Relaxed structures: ScBiS2

In ScBiS2, every Bi atom was replaced by P, As or Sb. Each began in the structure of ScBiS2, and the atoms and the lattice relaxed within its symmetry.

ScBiS2 (C2/c), relaxed in r2SCAN:
{"group": "C2/c", "cell": {"a": 16.941, "b": 3.685, "c": 6.394, "beta": 97.19}, "sites": [["Bi", "4e", 0, 0.1881, 0.25], ["S", "8f", 0.1652, 0.2468, 0.305], ["Sc", "4c", 0.25, 0.25, 0]]}

ScPS2 (C2/c), unstable to distortion according to a learned potential, relaxed in PBEsol:
{"group": "C2/c", "cell": {"a": 13.526, "b": 3.832, "c": 5.957, "beta": 100.72}, "sites": [["P", "4e", 0, 0.0335, 0.75], ["S", "8f", 0.1407, 0.2557, 0.2997], ["Sc", "4c", 0.25, 0.25, 0]]}

ScAsS2 (C2/c), unstable to distortion according to a learned potential, relaxed in PBEsol:
{"group": "C2/c", "cell": {"a": 15.741, "b": 3.557, "c": 6.114, "beta": 97.79}, "sites": [["As", "4e", 0, 0.1139, 0.25], ["S", "8f", 0.1558, 0.2434, 0.3008], ["Sc", "4c", 0.25, 0.25, 0]]}

ScSbS2 (C2/c), unstable to distortion according to a learned potential, relaxed in r2SCAN:
{"group": "C2/c", "cell": {"a": 16.568, "b": 3.627, "c": 6.397, "beta": 97.43}, "sites": [["S", "8f", 0.1626, 0.2428, 0.302], ["Sb", "4e", 0, 0.1277, 0.25], ["Sc", "4c", 0.25, 0.25, 0]]}
